Relaxed structures: SiS2

In SiS2, one Si atom in 8 was replaced by Ga or Sb. All runs used one cell of 24 atoms, in which the atoms and the lattice relaxed.

SiS2 (I-42d), relaxed in mBEEF (VASP):
{"group": "I-42d", "cell": {"a": 5.648, "c": 8.682}, "sites": [["S", "8d", 0.2061, 0.25, 0.125], ["Si", "4a", 0, 0, 0]]}

Ga substituting for Si in SiS2 (I-42d), 1 in 8, spin-polarized, relaxed in r2SCAN (our DFT code):
{"group": "I-4", "cell": {"a": 7.763, "c": 17.828}, "sites": [["Ga", "2b", 0, 0, 0.5], ["S", "8g", 0.0112, 0.2599, 0.809], ["S", "8g", 0.015, 0.7663, 0.0633], ["S", "8g", 0.0157, 0.7501, 0.5665], ["S", "8g", 0.0181, 0.2654, 0.3127], ["Si", "2a", 0, 0, 0], ["Si", "2c", 0, 0.5, 0.25], ["Si", "2d", 0, 0.5, 0.75], ["Si", "8g", 0.2438, 0.2511, 0.874]]}

Ga substituting for Si in SiS2 (I-42d), 1 in 8, spin-polarized, relaxed in PBEsol (our DFT code):
{"group": "I-4", "cell": {"a": 7.655, "c": 17.682}, "sites": [["Ga", "2b", 0, 0, 0.5], ["S", "8g", 0.007, 0.2552, 0.8089], ["S", "8g", 0.0103, 0.7616, 0.0633], ["S", "8g", 0.0108, 0.7453, 0.5662], ["S", "8g", 0.0133, 0.2607, 0.3128], ["Si", "2a", 0, 0, 0], ["Si", "2c", 0, 0.5, 0.25], ["Si", "2d", 0, 0.5, 0.75], ["Si", "8g", 0.2439, 0.2515, 0.8742]]}

Ga substituting for Si in SiS2 (I-42d), 1 in 8, spin-polarized, relaxed in mBEEF (VASP):
{"group": "I-4", "cell": {"a": 7.948, "c": 17.755}, "sites": [["Ga", "2b", 0, 0, 0.5], ["S", "8g", 0.0173, 0.2668, 0.8088], ["S", "8g", 0.0225, 0.7582, 0.5679], ["S", "8g", 0.0228, 0.7731, 0.063], ["S", "8g", 0.0253, 0.2728, 0.3125], ["Si", "2a", 0, 0, 0], ["Si", "2c", 0, 0.5, 0.25], ["Si", "2d", 0, 0.5, 0.75], ["Si", "8g", 0.2433, 0.2501, 0.8731]]}

Ga substituting for Si in SiS2 (I-42d), 1 in 8, spin-polarized, relaxed in HSE06 (our DFT code):
{"group": "I-4", "cell": {"a": 7.829, "c": 17.762}, "sites": [["Ga", "2b", 0, 0, 0.5], ["S", "8g", 0.0119, 0.2622, 0.8092], ["S", "8g", 0.0168, 0.7684, 0.0633], ["S", "8g", 0.0187, 0.7514, 0.5663], ["S", "8g", 0.0213, 0.2672, 0.3124], ["Si", "2a", 0, 0, 0], ["Si", "2c", 0, 0.5, 0.25], ["Si", "2d", 0, 0.5, 0.75], ["Si", "8g", 0.2428, 0.2503, 0.8737]]}

Sb substituting for Si in SiS2 (I-42d), 1 in 8, spin-polarized, relaxed in r2SCAN (our DFT code):
{"group": "I-4", "cell": {"a": 7.977, "c": 17.718}, "sites": [["S", "8g", 0.0084, 0.2606, 0.8055], ["S", "8g", 0.0176, 0.7733, 0.0643], ["S", "8g", 0.0258, 0.7306, 0.5713], ["S", "8g", 0.029, 0.2714, 0.3125], ["Sb", "2b", 0, 0, 0.5], ["Si", "2a", 0, 0, 0], ["Si", "2c", 0, 0.5, 0.25], ["Si", "2d", 0, 0.5, 0.75], ["Si", "8g", 0.2338, 0.2435, 0.8703]]}

Sb substituting for Si in SiS2 (I-42d), 1 in 8, spin-polarized, relaxed in PBEsol (our DFT code) (doubtful):
{"group": "I-4", "cell": {"a": 7.809, "c": 17.673}, "sites": [["S", "8g", 0.0037, 0.2546, 0.8049], ["S", "8g", 0.0121, 0.7677, 0.0643], ["S", "8g", 0.0212, 0.7209, 0.5694], ["S", "8g", 0.0236, 0.2655, 0.3129], ["Sb", "2b", 0, 0, 0.5], ["Si", "2a", 0, 0, 0], ["Si", "2c", 0, 0.5, 0.25], ["Si", "2d", 0, 0.5, 0.75], ["Si", "8g", 0.2332, 0.2439, 0.8707]]}

Sb substituting for Si in SiS2 (I-42d), 1 in 8, spin-polarized, relaxed in mBEEF (VASP):
{"group": "I-4", "cell": {"a": 8.111, "c": 17.729}, "sites": [["S", "8g", 0.0128, 0.2668, 0.8059], ["S", "8g", 0.0228, 0.7792, 0.0644], ["S", "8g", 0.0317, 0.7377, 0.5718], ["S", "8g", 0.0358, 0.2773, 0.3121], ["Sb", "2b", 0, 0, 0.5], ["Si", "2a", 0, 0, 0], ["Si", "2c", 0, 0.5, 0.25], ["Si", "2d", 0, 0.5, 0.75], ["Si", "8g", 0.2333, 0.2429, 0.8701]]}

Sb substituting for Si in SiS2 (I-42d), 1 in 8, spin-polarized, relaxed in HSE06 (our DFT code):
{"group": "I-4", "cell": {"a": 8.042, "c": 17.672}, "sites": [["S", "8g", 0.0093, 0.2631, 0.8057], ["S", "8g", 0.0196, 0.7757, 0.0644], ["S", "8g", 0.028, 0.7339, 0.5714], ["S", "8g", 0.0322, 0.2735, 0.3122], ["Sb", "2b", 0, 0, 0.5], ["Si", "2a", 0, 0, 0], ["Si", "2c", 0, 0.5, 0.25], ["Si", "2d", 0, 0.5, 0.75], ["Si", "8g", 0.2331, 0.2434, 0.8701]]}
